Relaxed structures: Au

The outermost plane of Au on both faces of a (111) film of Au was replaced by Fe, Pd or Ag. The film has 5 atoms in its cell. They relaxed, at the in-plane lattice that an earlier step gave it.

A (111) film of Au, about 12 Å thick, with Fe for the outermost Au, spin-polarized, relaxed in PBEsol (VASP) (doubtful):
5
Lattice="2.8863 0 0 -1.4432 2.4996 0 0 0 22.4695" pbc="T T F"
Fe 1.443 0.833 6.787
Au 0 1.666 8.846
Au 0 0 11.235
Au 1.443 0.833 13.624
Fe 0 1.666 15.682

A (111) film of Au, about 12 Å thick, with Pd for the outermost Au, relaxed in PBEsol (VASP) (doubtful):
5
Lattice="2.8863 0 0 -1.4432 2.4996 0 0 0 22.4695" pbc="T T F"
Pd 1.443 0.833 6.675
Au 0 1.666 8.893
Au 0 0 11.235
Au 1.443 0.833 13.576
Pd 0 1.666 15.795

A (111) film of Au, about 12 Å thick, with Ag for the outermost Au, relaxed in PBEsol (VASP) (doubtful):
5
Lattice="2.8863 0 0 -1.4432 2.4996 0 0 0 22.4695" pbc="T T F"
Ag 1.443 0.833 6.536
Au 0 1.666 8.865
Au 0 0 11.235
Au 1.443 0.833 13.605
Ag 0 1.666 15.933
